Relaxed structures: TiW6

Films of TiW6 with (11-20) faces were cut to different thicknesses. Each has the bulk's composition, and bare surfaces. Indices refer to the conventional cell of the ordered crystal (R-3). On the cubic axes of the simpler crystal in which Ti and W aren't told apart, (11-20) is of the type {321}. The in-plane lattice was held at the bulk's, and all atoms relaxed.

TiW6 (R-3), relaxed in PBEsol (VASP):
{"group": "R-3", "cell": {"a": 11.754, "c": 2.743}, "sites": [["Ti", "3a", 0, 0, 0], ["W", "18f", 0.0473, 0.8094, 0.6651]]}

The (11-20) surface of TiW6 (R-3), 5.9 Å film, relaxed in r2SCAN (VASP):
7
Lattice="2.7661 0 0 -0.922 6.8201 0 0 0 18.0373" pbc="T T F"
W 1.74 3.806 6.632
W -0.161 1.431 7.448
W -0.033 5.816 8.136
Ti 0.922 3.41 9.019
W 1.877 1.004 9.901
W 2.005 5.389 10.589
W 0.104 3.015 11.405

The (11-20) surface of TiW6 (R-3), 5.9 Å film, relaxed in PBEsol (VASP):
7
Lattice="2.743 0 0 -0.9143 6.786 0 0 0 18.0373" pbc="T T F"
W 1.704 3.786 6.65
W -0.135 1.424 7.448
W -0.025 5.797 8.138
Ti 0.914 3.393 9.019
W 1.853 0.989 9.899
W 1.964 5.362 10.589
W 0.124 3 11.387

The (11-20) surface of TiW6 (R-3), 11.8 Å film, relaxed in r2SCAN (VASP):
14
Lattice="2.7661 0 0 -0.922 6.8201 0 0 0 23.9141" pbc="T T F"
W 1.759 3.825 6.65
W -0.108 1.441 7.393
W -0.016 5.83 8.121
Ti 0.912 3.407 9.001
W 1.851 0.966 9.835
W 1.858 5.37 10.684
W 0.006 2.926 11.547
W 0.916 0.484 12.367
W 0.908 4.86 13.23
W 1.837 2.444 14.079
Ti 0.01 0.003 14.914
W 0.016 4.4 15.793
W 1.03 1.969 16.521
W 1.007 6.405 17.264

The (11-20) surface of TiW6 (R-3), 11.8 Å film, relaxed in PBEsol (VASP):
14
Lattice="2.743 0 0 -0.9143 6.786 0 0 0 23.9141" pbc="T T F"
W 1.741 3.807 6.68
W -0.089 1.439 7.415
W -0.004 5.802 8.141
Ti 0.904 3.39 9.025
W 1.833 0.961 9.848
W 1.837 5.341 10.691
W 0.009 2.912 11.547
W 0.905 0.481 12.367
W 0.906 4.838 13.223
W 1.824 2.432 14.066
Ti 0.01 0.003 14.89
W 0.004 4.377 15.773
W 1.003 1.954 16.499
W 1.002 6.372 17.234

The (11-20) surface of TiW6 (R-3), 17.6 Å film, relaxed in r2SCAN (VASP):
21
Lattice="2.7661 0 0 -0.922 6.8201 0 0 0 29.791" pbc="T T F"
W 1.745 3.817 6.627
W -0.117 1.431 7.373
W -0.025 5.823 8.093
Ti 0.9 3.4 8.98
W 1.844 0.959 9.814
W 1.848 5.364 10.665
W -0.009 2.917 11.526
W 0.918 0.477 12.358
W 0.91 4.869 13.205
W 1.839 2.436 14.047
Ti 0 0 14.895
W 0.005 4.384 15.744
W 0.934 1.951 16.586
W 0.926 6.343 17.433
W 1.853 3.903 18.264
W -0.004 1.456 19.126
W 0 5.862 19.977
Ti 0.944 3.42 20.811
W 1.869 0.997 21.698
W 1.961 5.389 22.418
W 0.099 3.003 23.164

The (11-20) surface of TiW6 (R-3), 17.6 Å film, relaxed in PBEsol (VASP):
21
Lattice="2.743 0 0 -0.9143 6.786 0 0 0 29.791" pbc="T T F"
W 1.732 3.805 6.681
W -0.091 1.432 7.417
W -0.012 5.799 8.137
Ti 0.898 3.386 9.024
W 1.831 0.958 9.848
W 1.833 5.339 10.691
W 0 2.906 11.545
W 0.909 0.477 12.376
W 0.91 4.848 13.218
W 1.829 2.422 14.054
Ti 0 0 14.895
W -0.001 4.364 15.737
W 0.919 1.938 16.573
W 0.919 6.309 17.415
W 1.829 3.88 18.246
W -0.004 1.447 19.1
W -0.002 5.828 19.943
Ti 0.93 3.4 20.767
W 1.841 0.987 21.654
W 1.92 5.354 22.374
W 0.096 2.981 23.11
